Crystal record: La2PbSnO6 (R-3)

The starting structure is that of LaAlO3 (R-3c), with Al replaced by equal parts of Pb and Sn in one ordered arrangement.

Structure relaxed by PBEsol in the program VASP. Also run on that structure: the hybrid HSE06 (VASP). Relaxed separately: the machine-learned potential MACE-MPA-0+D3(BJ).

Computing times, on virtual CPUs of a shared server
Method | k-points | One run
PBEsol (VASP) | 5×5×5 | 4.3 min on 2 CPUs
HSE06 (VASP) | 3×3×3 | 8.1 min on 6 CPUs
MACE-MPA-0+D3(BJ) | n/a | under 1 s on 1 CPU
One run is the wall time to compute the 10-atom cell from scratch, at fixed geometry with those k-points, plus any analysis of its bands, orbitals and charges, which differs between methods.

Spin-orbit coupling is left out of the properties listed below, though the crystal holds Pb.

The crystal is trigonal (R-3). Its primitive cell in extended XYZ format, in Å:
10
Lattice="3.0764 -1.7762 4.8439 0 3.5523 4.8439 -3.0764 -1.7762 4.8439" pbc="T T T"
O 0.777 -2.093 8.416
O -2.201 0.374 8.416
O 1.424 1.719 8.416
O -0.777 2.093 6.116
O -1.424 -1.719 6.116
O 2.201 -0.374 6.116
Sn 0 0 0
La 0 0 3.254
La 0 0 11.278
Pb 0 0 7.266

Band gap (eV): PBEsol gives 2.35, HSE06 gives 3.40
Formation energy (eV/atom): PBEsol gives −2.466, MACE-MPA-0+D3(BJ) gives −2.600
Volume per atom (Å³): PBEsol gives 15.88, MACE-MPA-0+D3(BJ) gives 16.22
Mean static permittivity: PBEsol gives 26.2
Bulk modulus (GPa): PBEsol gives 93, MACE-MPA-0+D3(BJ) gives 83
Harmonic-mean electron mass (m_e): PBEsol gives 0.956

In PBEsol the gap is indirect; the valence edge is mainly O p and Pb s; the conduction edge is mainly La d and Pb p. PBEsol in the program GPAW has no result, as it didn't converge within the allowed steps. LDA in the program GPAW has no result, as it didn't converge within the allowed steps.

At 0 K, PBEsol finds no imaginary vibration at the zone centre.